Relaxed structures: MnRh6Co

A uniaxial stress strained MnRh6Co along [1-100]. Positive strain is tensile. The atoms and the rest of the lattice relaxed, so that the only stress is the imposed one.

MnRh6Co (P-6m2), -1.2% uniaxial strain along [1-100], spin-polarized, relaxed in PBE (VASP):
{"group": "Amm2", "cell": {"a": 4.318, "b": 5.422, "c": 9.244}, "sites": [["Co", "2a", 0, 0, 0.3332], ["Mn", "2b", 0.5, 0, 0.0002], ["Rh", "2a", 0, 0, 0.8335], ["Rh", "2b", 0.5, 0, 0.4982], ["Rh", "4d", 0, 0.2483, 0.0824], ["Rh", "4e", 0.5, 0.2457, 0.2517]]}

MnRh6Co (P-6m2), -2.4% uniaxial strain along [1-100], spin-polarized, relaxed in PBE (VASP):
{"group": "Amm2", "cell": {"a": 4.329, "b": 5.447, "c": 9.132}, "sites": [["Co", "2a", 0, 0, 0.3329], ["Mn", "2b", 0.5, 0, 0.0004], ["Rh", "2a", 0, 0, 0.8327], ["Rh", "2b", 0.5, 0, 0.4991], ["Rh", "4d", 0, 0.248, 0.082], ["Rh", "4e", 0.5, 0.2455, 0.2521]]}

MnRh6Co (P-6m2), -3.6% uniaxial strain along [1-100], spin-polarized, relaxed in PBE (VASP):
{"group": "Amm2", "cell": {"a": 4.338, "b": 5.475, "c": 9.02}, "sites": [["Co", "2a", 0, 0, 0.3327], ["Mn", "2b", 0.5, 0, 0.0006], ["Rh", "2a", 0, 0, 0.8318], ["Rh", "2b", 0.5, 0, 0.5], ["Rh", "4d", 0, 0.2476, 0.0815], ["Rh", "4e", 0.5, 0.2452, 0.2526]]}

MnRh6Co (P-6m2), -3.6% uniaxial strain along [1-100], other dimensions held, spin-polarized, relaxed in PBE (VASP):
{"group": "Amm2", "cell": {"a": 4.306, "b": 5.402, "c": 9.02}, "sites": [["Co", "2a", 0, 0, 0.3328], ["Mn", "2b", 0.5, 0, 0.0005], ["Rh", "2a", 0, 0, 0.8325], ["Rh", "2b", 0.5, 0, 0.4994], ["Rh", "4d", 0, 0.2477, 0.0818], ["Rh", "4e", 0.5, 0.2456, 0.2523]]}
